Relaxed structures: Hf2Ta2NbC5

Films of Hf2Ta2NbC5 were cut with (001) or (110) faces. Each has the bulk's composition, and bare surfaces. Indices refer to the conventional cell of the ordered crystal (I4/mmm). The in-plane lattice was held at the bulk's, and all atoms relaxed.

Hf2Ta2NbC5 (I4/mmm), relaxed in r2SCAN+D3(BJ)-ATM:
{"group": "I4/mmm", "cell": {"a": 3.2, "c": 22.575}, "sites": [["C", "2b", 0, 0, 0.5], ["C", "4e", 0, 0, 0.1013], ["C", "4e", 0, 0, 0.2984], ["Hf", "4e", 0, 0, 0.3997], ["Nb", "2a", 0, 0, 0], ["Ta", "4e", 0, 0, 0.1999]]}

The (001) surface of Hf2Ta2NbC5 (I4/mmm), 11.2 Å film, relaxed in r2SCAN:
10
Lattice="3.2064 0 0 0 3.2064 0 0 0 22.0577" pbc="T T F"
C 0 0 6.452
Ta 1.603 1.603 6.64
C 1.603 1.603 8.684
Hf 0 0 8.826
C 0 0 11.029
Nb 1.603 1.603 11.029
Hf 0 0 13.231
C 1.603 1.603 13.374
Ta 1.603 1.603 15.418
C 0 0 15.606

The (001) surface of Hf2Ta2NbC5 (I4/mmm), 11.2 Å film, relaxed in PBEsol:
10
Lattice="3.1861 0 0 0 3.1861 0 0 0 22.0577" pbc="T T F"
C 0 0 6.477
Ta 1.593 1.593 6.667
C 1.593 1.593 8.713
Hf 0 0 8.835
C 0 0 11.029
Nb 1.593 1.593 11.029
Hf 0 0 13.222
C 1.593 1.593 13.345
Ta 1.593 1.593 15.391
C 0 0 15.58

The (110) surface of Hf2Ta2NbC5 (I4/mmm), 9.0 Å film, relaxed in r2SCAN:
40
Lattice="4.5345 0 0 -2.2673 11.3089 0 0 0 19.7588" pbc="T T F"
C 0 0 6.447
C 2.267 2.295 6.446
C 0 9.014 6.446
Hf 0 2.281 6.499
C 0 4.571 6.495
C 2.267 6.737 6.495
Hf 2.267 9.028 6.499
Nb 2.267 0 6.618
Ta 2.267 4.546 6.667
Ta 0 6.763 6.667
C 2.267 0 8.674
C 0 2.278 8.69
C 2.267 4.55 8.711
C 0 6.759 8.711
C 2.267 9.03 8.69
Nb 0 0 8.792
Hf 2.267 2.255 8.77
Ta 0 4.491 8.826
Ta 2.267 6.818 8.826
Hf 0 9.054 8.77
Ta 2.267 4.491 10.933
Ta 0 6.818 10.933
Nb 2.267 0 10.967
Hf 0 2.255 10.989
C 0 4.55 11.048
C 2.267 6.759 11.048
Hf 2.267 9.054 10.989
C 0 0 11.085
C 2.267 2.278 11.069
C 0 9.03 11.069
Nb 0 0 13.141
Ta 0 4.546 13.092
Ta 2.267 6.763 13.092
C 2.267 0 13.312
C 0 2.295 13.312
Hf 2.267 2.281 13.259
C 2.267 4.571 13.264
C 0 6.737 13.264
Hf 0 9.028 13.259
C 2.267 9.014 13.312

The (110) surface of Hf2Ta2NbC5 (I4/mmm), 9.0 Å film, relaxed in PBEsol:
40
Lattice="4.5059 0 0 -2.2529 11.2405 0 0 0 19.7588" pbc="T T F"
C 0 0 6.47
Hf 0 2.265 6.522
C 2.253 2.275 6.46
C 0 4.539 6.507
C 2.253 6.702 6.507
C 0 8.965 6.46
Hf 2.253 8.975 6.522
Nb 2.253 0 6.639
Ta 2.253 4.515 6.679
Ta 0 6.725 6.679
C 2.253 0 8.694
C 0 2.26 8.7
C 2.253 4.521 8.724
C 0 6.719 8.724
C 2.253 8.98 8.7
Nb 0 0 8.796
Hf 2.253 2.243 8.778
Ta 0 4.468 8.826
Ta 2.253 6.773 8.826
Hf 0 8.997 8.778
Ta 2.253 4.468 10.933
Ta 0 6.773 10.933
Nb 2.253 0 10.963
Hf 0 2.243 10.981
C 0 4.521 11.035
C 2.253 6.719 11.035
Hf 2.253 8.997 10.981
C 0 0 11.065
C 2.253 2.26 11.058
C 0 8.98 11.058
Nb 0 0 13.12
Ta 0 4.515 13.08
Ta 2.253 6.725 13.08
Hf 2.253 2.265 13.237
Hf 0 8.975 13.237
C 2.253 0 13.289
C 0 2.275 13.299
C 2.253 4.539 13.252
C 0 6.702 13.252
C 2.253 8.965 13.299

The (110) surface of Hf2Ta2NbC5 (I4/mmm), 9.0 Å film, relaxed in r2SCAN+D3(BJ)-ATM:
40
Lattice="4.526 0 0 -2.263 11.2873 0 0 0 19.7588" pbc="T T F"
C 2.263 2.29 6.45
C 0 8.997 6.45
C 0 0 6.45
Hf 0 2.276 6.503
C 0 4.562 6.497
C 2.263 6.725 6.497
Hf 2.263 9.011 6.503
Nb 2.263 0 6.622
Ta 2.263 4.536 6.67
Ta 0 6.751 6.67
C 2.263 0 8.677
C 0 2.274 8.692
C 2.263 4.541 8.714
C 0 6.746 8.714
C 2.263 9.014 8.692
Nb 0 0 8.795
Hf 2.263 2.251 8.772
Ta 0 4.482 8.828
Ta 2.263 6.805 8.828
Hf 0 9.037 8.772
Ta 2.263 4.482 10.931
Ta 0 6.805 10.931
Nb 2.263 0 10.964
Hf 0 2.251 10.986
C 0 4.541 11.045
C 2.263 6.746 11.045
Hf 2.263 9.037 10.986
C 0 0 11.082
C 2.263 2.274 11.067
C 0 9.014 11.067
Nb 0 0 13.137
Ta 0 4.536 13.089
Ta 2.263 6.751 13.089
C 2.263 0 13.309
C 0 2.29 13.309
Hf 2.263 2.276 13.255
C 2.263 4.562 13.262
C 0 6.725 13.262
Hf 0 9.011 13.255
C 2.263 8.997 13.309
